Relaxed structures: Mg5Zn2O7

In Mg5Zn2O7, one Zn atom in 6 was replaced by Al or In. All runs used one cell of 42 atoms, in which the atoms and the lattice relaxed.

Al substituting for Zn in Mg5Zn2O7 (C2/m), 1 in 6, relaxed in r2SCAN:
42
Lattice="4.2399 -0.939 -6.6188 -6.3591 -4.7384 -0.0012 -6.3591 4.7384 0.0022" pbc="T T T"
O -1.917 -4.303 -6.128
O -4.441 0.432 -6.121
O 0 0.422 -6.13
Al -6.358 0.468 -6.141
Zn -2.101 0.474 -6.148
Zn 2.102 0.471 -6.149
Mg -4.233 -1.439 -5.198
O -2.132 -1.434 -5.153
Mg 0.004 -1.435 -5.197
O 2.132 -1.434 -5.155
O -6.36 -1.313 -5.212
Mg -2.128 3.301 -5.2
O -6.358 1.368 -4.368
Mg -2.128 -3.332 -4.265
Mg -4.23 1.406 -4.264
Mg -0.001 1.406 -4.268
O -4.244 -3.303 -4.228
O -2.116 1.439 -4.247
Mg -10.598 -0.469 -3.304
O -8.495 -0.461 -3.297
Mg -6.363 -0.474 -3.299
O -4.237 -0.47 -3.286
Mg -2.116 -0.47 -3.308
O 0.014 -0.478 -3.304
O -6.36 -2.374 -2.412
O -2.104 -2.381 -2.4
Mg -8.481 -2.34 -2.357
Mg -4.236 -2.339 -2.359
O -4.253 2.368 -2.399
Mg -6.36 2.4 -2.348
O -6.357 0.515 -1.474
O -2.12 0.51 -1.459
Mg -6.365 -4.233 -1.421
Mg -8.473 0.503 -1.416
Mg -4.238 0.498 -1.419
O -10.599 0.581 -1.328
O -8.475 -1.385 -0.485
Zn -6.377 -1.404 -0.474
Zn -2.1 -1.403 -0.475
Zn -4.241 3.302 -0.48
O -6.362 3.357 -0.484
O -4.239 -1.529 -0.413

Al substituting for Zn in Mg5Zn2O7 (C2/m), 1 in 6, relaxed in PBEsol:
42
Lattice="4.2477 -0.9413 -6.6262 -6.371 -4.7451 -0.0021 -6.3709 4.745 0.0029" pbc="T T T"
Zn -2.106 0.474 -6.154
Zn 2.107 0.47 -6.154
O -1.926 -4.308 -6.137
O -4.444 0.433 -6.13
O 0 0.428 -6.138
Al -6.37 0.468 -6.149
Mg -4.24 -1.444 -5.206
O -2.135 -1.434 -5.166
Mg 0.004 -1.437 -5.205
O 2.135 -1.434 -5.167
O -6.371 -1.317 -5.222
Mg -2.134 3.304 -5.207
O -6.37 1.368 -4.374
Mg -2.132 -3.339 -4.274
Mg -4.237 1.406 -4.271
O -2.121 1.438 -4.253
Mg -0.002 1.408 -4.277
O -4.252 -3.31 -4.236
Mg -10.618 -0.469 -3.306
O -8.51 -0.462 -3.3
Mg -6.375 -0.476 -3.302
O -4.245 -0.47 -3.29
Mg -2.12 -0.471 -3.312
O 0.013 -0.478 -3.308
O -6.372 -2.378 -2.414
O -2.108 -2.383 -2.403
Mg -8.497 -2.343 -2.356
Mg -4.243 -2.34 -2.361
O -4.26 2.372 -2.4
Mg -6.371 2.404 -2.347
O -6.369 0.515 -1.467
O -2.124 0.51 -1.454
Mg -6.379 -4.239 -1.421
Mg -8.487 0.504 -1.415
Mg -4.246 0.498 -1.416
O -10.619 0.579 -1.328
O -8.49 -1.393 -0.482
Zn -6.388 -1.408 -0.476
Zn -2.105 -1.406 -0.477
Zn -4.249 3.307 -0.481
O -6.374 3.356 -0.481
O -4.247 -1.531 -0.414

In substituting for Zn in Mg5Zn2O7 (C2/m), 1 in 6, relaxed in r2SCAN:
42
Lattice="4.255 -0.9366 -6.6856 -6.3822 -4.7811 0.0063 -6.3824 4.7813 -0.0061" pbc="T T T"
O -2.194 -4.346 -6.177
O -4.188 0.438 -6.187
In -6.382 0.488 -6.223
Zn -2.108 0.485 -6.207
O 0 0.461 -6.193
Zn 2.109 0.486 -6.21
O -6.381 -1.484 -5.176
Mg -4.225 -1.472 -5.247
O -2.116 -1.471 -5.202
O 2.116 -1.472 -5.203
Mg -0.002 -1.408 -5.235
Mg -2.155 3.307 -5.244
Mg -2.156 -3.353 -4.273
O -4.259 -3.33 -4.277
Mg -4.224 1.428 -4.28
Mg -0.002 1.419 -4.297
O -2.123 1.45 -4.271
O -6.383 1.468 -4.237
O -4.254 -0.469 -3.351
Mg 2.126 -0.476 -3.357
O -8.504 -0.471 -3.346
Mg -6.378 -0.485 -3.308
Mg -2.13 -0.469 -3.348
O -0.006 -0.465 -3.345
Mg -8.506 -2.359 -2.372
O -6.382 -2.387 -2.39
O -2.131 -2.385 -2.395
Mg -4.258 -2.344 -2.414
Mg -6.382 2.429 -2.371
O -4.25 2.391 -2.407
O -10.638 0.512 -1.54
Mg -8.481 0.502 -1.463
O -6.377 0.521 -1.481
O -2.132 0.519 -1.488
Mg -0.031 0.502 -1.463
Mg -4.253 0.516 -1.444
O -8.522 -1.381 -0.496
Zn -6.413 -1.381 -0.484
Zn -2.099 -1.377 -0.494
O -4.255 -1.347 -0.51
Zn -4.253 3.31 -0.498
O -6.37 3.4 -0.5

In substituting for Zn in Mg5Zn2O7 (C2/m), 1 in 6, relaxed in PBEsol:
42
Lattice="4.2623 -0.9387 -6.6902 -6.3934 -4.7875 0.0055 -6.3936 4.7877 -0.0055" pbc="T T T"
O -2.194 -4.348 -6.185
O -4.199 0.442 -6.194
In -6.393 0.488 -6.226
Zn -2.111 0.484 -6.21
O -0.001 0.462 -6.199
Zn 2.112 0.485 -6.214
Mg -4.233 -1.476 -5.254
Mg -2.159 3.309 -5.25
O -6.393 -1.483 -5.185
O -2.12 -1.472 -5.211
O 2.119 -1.473 -5.212
Mg -0.002 -1.413 -5.242
Mg -2.16 -3.36 -4.281
O -4.267 -3.337 -4.281
Mg -4.231 1.427 -4.286
Mg -0.002 1.418 -4.303
O -2.127 1.45 -4.275
O -6.394 1.469 -4.242
O -4.262 -0.469 -3.354
Mg -2.134 -0.47 -3.35
Mg 2.13 -0.478 -3.36
O -8.52 -0.472 -3.348
Mg -6.39 -0.486 -3.31
O -0.005 -0.467 -3.347
Mg -8.521 -2.361 -2.371
O -6.393 -2.39 -2.391
O -2.135 -2.387 -2.396
Mg -4.266 -2.346 -2.412
Mg -6.394 2.434 -2.368
O -4.258 2.395 -2.409
O -10.656 0.512 -1.534
Mg -8.496 0.504 -1.461
O -6.388 0.521 -1.478
O -2.136 0.519 -1.484
Mg -0.031 0.504 -1.461
Mg -4.26 0.518 -1.442
O -8.538 -1.386 -0.494
Zn -6.425 -1.383 -0.485
O -4.263 -1.355 -0.507
Zn -2.101 -1.379 -0.495
Zn -4.261 3.313 -0.498
O -6.38 3.402 -0.497
